Tetragonal Y2TiRh3 from first principles

Y2TiRh3 was built from Sc2TiRh3 (P4/mmm) by replacing Sc by Y.

How was it computed?
Our DFT code relaxed the cell in r2SCAN, with our DFT code's soft PAW datasets, plane waves to 500 eV, Gaussian smearing of 0.1 eV. A copy was also relaxed with PBEsol (our DFT code).

Computing times, on virtual CPUs of a shared AMD EPYC server
Method | k-points | One run
r2SCAN (our DFT code) | 12×12×4 | 56 s on 1 CPU
PBEsol (our DFT code) | 12×12×4 | 36 s on 1 CPU
SCAN+rVV10 (VASP) | 12×12×4 | not given
r2SCAN+SOC (our DFT code) | 12×12×4 | 73 s on 2 CPUs
HSE06 (our DFT code) | 10×10×3 | 47 s on 4 CPUs
HISS (our DFT code) | 10×10×3 | 43 s on 4 CPUs
One run is the wall time to compute the 6-atom cell from scratch, at fixed geometry with those k-points, plus any analysis of its bands, orbitals and charges, which differs between methods.

The plasma energy is the unscreened one, from the bands' slopes on the Fermi surface, which was sampled on a fine grid of its own, and not on the k-mesh. It is not the plasmon's energy, which is shifted by transitions between bands. Among metals that have been measured, Drude fits to optical data mostly come within 10% of such values for simple and noble metals. They are up to about 40% lower for transition metals and their compounds, and lower still for strongly correlated ones. The mean over directions is a root mean square. The resistivity is only the part that phonons cause in a perfect, ordered crystal, by the Boltzmann equation with harmonic phonons and no thermal expansion. In tests, half of 74 compounds measured 1.1 to 2 times r2SCAN's value, or 1.2 to 2.1 times PBEsol's, in part from their defects. A quarter measured more, carbides often several times as much, and a few about a third less than was computed. The mean over directions is the inverse of the mean conductivity, and is near a polycrystal's value.

Where are the atoms?
The crystal is tetragonal (P4/mmm). Its primitive cell in extended XYZ format, in Å:
6
Lattice="3.219 0 0 0 3.219 0 0 0 10.5086" pbc="T T T"
Y 0 0 3.429
Y 0 0 7.08
Ti 0 0 0
Rh 1.61 1.61 5.254
Rh 1.61 1.61 1.428
Rh 1.61 1.61 9.08

What does the calculation predict?
Property | Method and value
Formation energy (eV/atom) | r2SCAN gives −0.817, PBEsol gives −0.741
Volume per atom (Å³) | r2SCAN gives 18.15, PBEsol gives 17.68
Resistivity from phonons at 300 K (mean over directions), in μΩ cm | r2SCAN gives 27.6, PBEsol gives 30.9
Drude plasma energy (mean over directions), in eV | r2SCAN gives 3.88, PBEsol gives 3.87

It has no band gap in r2SCAN, and the states at the Fermi level are mainly Rh d and Ti d. It has none in HSE06 or HISS either.

What is known of its stability?
At 0 K, r2SCAN finds no imaginary vibration in a supercell of 192 atoms.